Relaxed structures: Sn4Ge2Se3Te3

Shear strain was applied to Sn4Ge2Se3Te3 between [0001] and [11-20]. The strain is the decrease of the right angle between them, in hundredths of a radian. Only the atoms relaxed in the strained cells.

Sn4Ge2Se3Te3 (P3m1), +2.25% shear strain between [0001] and [11-20], relaxed in PBEsol (GPAW):
12
Lattice="0.0237 2.1093 -3.6535 0.0237 2.1093 3.6535 20.991 0.2361 0" pbc="T T T"
Te 3.618 2.19 -1.217
Sn 8.788 2.169 -1.219
Te 14.326 2.29 -1.218
Sn 19.069 2.29 -1.219
Se 10.654 0.154 0.002
Se 20.949 0.292 0.002
Ge 5.175 4.244 -0.002
Ge 15.886 4.328 0.001
Sn 1.523 2.114 1.216
Te 6.985 2.216 1.219
Sn 12.221 2.209 1.217
Se 17.532 2.351 1.219

Sn4Ge2Se3Te3 (P3m1), +4.5% shear strain between [0001] and [11-20], relaxed in PBEsol (GPAW):
12
Lattice="0.0475 2.1093 -3.6535 0.0475 2.1093 3.6535 20.991 0.4721 0" pbc="T T T"
Sn 8.806 2.241 -1.223
Te 3.646 2.255 -1.215
Te 14.348 2.462 -1.216
Sn 19.092 2.488 -1.222
Se 10.655 0.291 0.005
Se 20.958 0.559 0.007
Ge 5.219 4.284 -0.007
Ge 15.927 4.47 -0.001
Sn 1.548 2.128 1.212
Te 7.011 2.306 1.222
Sn 12.238 2.327 1.214
Se 17.562 2.57 1.223

Sn4Ge2Se3Te3 (P3m1), +6.75% shear strain between [0001] and [11-20], relaxed in PBEsol (GPAW):
12
Lattice="0.0712 2.1093 -3.6535 0.0712 2.1093 3.6535 20.991 0.7082 0" pbc="T T T"
Te 3.678 2.317 -1.211
Sn 8.821 2.315 -1.228
Te 14.375 2.631 -1.213
Sn 19.109 2.688 -1.227
Se 10.662 0.423 0.01
Se 20.971 0.822 0.014
Ge 5.261 4.331 -0.012
Ge 15.962 4.62 -0.004
Sn 1.569 2.146 1.208
Te 7.04 2.392 1.224
Sn 12.253 2.449 1.21
Se 17.596 2.782 1.227
